Relaxed structures: ZrSn2S6

The Zr and Sn atoms of ZrSn2S6 were arranged in different patterns on the sites that they share. All patterns used one cell of 18 atoms with 6 of these sites, and the atoms and the lattice relaxed.

ZrSn2S6 (P-31m), P-31m order with 67% unlike pairs, relaxed in HSE06+D3 (VASP):
{"group": "P-31m", "cell": {"a": 6.349, "c": 6.117}, "sites": [["S", "6k", 0, 0.3371, 0.237], ["Sn", "2c", "1/3", "2/3", 0], ["Zr", "1a", 0, 0, 0]]}

ZrSn2S6 (P-31m), P-31m order with 67% unlike pairs, relaxed in rev-vdW-DF2 (VASP):
{"group": "P-31m", "cell": {"a": 6.392, "c": 5.919}, "sites": [["S", "6k", 0, 0.3344, 0.2498], ["Sn", "2c", "1/3", "2/3", 0], ["Zr", "1a", 0, 0, 0]]}

ZrSn2S6 (P-31m), P-31m order with 67% unlike pairs, relaxed in r2SCAN+D3(BJ) (VASP):
{"group": "P-31m", "cell": {"a": 6.366, "c": 5.964}, "sites": [["S", "6k", 0, 0.3367, 0.7556], ["Sn", "2c", "1/3", "2/3", 0], ["Zr", "1a", 0, 0, 0]]}

ZrSn2S6 (P-31c), relaxed in rev-vdW-DF2 (VASP):
{"group": "P-31c", "cell": {"a": 6.392, "c": 11.793}, "sites": [["S", "12i", 0.0014, 0.3336, 0.8754], ["Sn", "2a", 0, 0, 0.25], ["Sn", "2d", "1/3", "2/3", 0.75], ["Zr", "2c", "1/3", "2/3", 0.25]]}

ZrSn2S6 (P-31m), P-31m order with 33% unlike pairs, relaxed in HSE06+D3 (VASP):
{"group": "P-31m", "cell": {"a": 6.333, "c": 12.16}, "sites": [["S", "6k", 0, 0.3327, 0.1194], ["S", "6k", 0, 0.3334, 0.619], ["Sn", "1a", 0, 0, 0], ["Sn", "1b", 0, 0, 0.5], ["Sn", "2d", "1/3", "2/3", 0.5], ["Zr", "2c", "1/3", "2/3", 0]]}

ZrSn2S6 (P-31m), P-31m order with 33% unlike pairs, relaxed in rev-vdW-DF2 (VASP):
{"group": "P-31m", "cell": {"a": 6.371, "c": 11.744}, "sites": [["S", "6k", 0, 0.3335, 0.6266], ["S", "6k", 0, 0.3359, 0.1254], ["Sn", "1a", 0, 0, 0], ["Sn", "1b", 0, 0, 0.5], ["Sn", "2d", "1/3", "2/3", 0.5], ["Zr", "2c", "1/3", "2/3", 0]]}

ZrSn2S6 (P-31m), P-31m order with 33% unlike pairs, relaxed in r2SCAN+D3(BJ) (VASP):
{"group": "P-31m", "cell": {"a": 6.349, "c": 11.85}, "sites": [["S", "6k", 0, 0.3331, 0.123], ["S", "6k", 0, 0.3335, 0.6232], ["Sn", "1a", 0, 0, 0], ["Sn", "1b", 0, 0, 0.5], ["Sn", "2d", "1/3", "2/3", 0.5], ["Zr", "2c", "1/3", "2/3", 0]]}
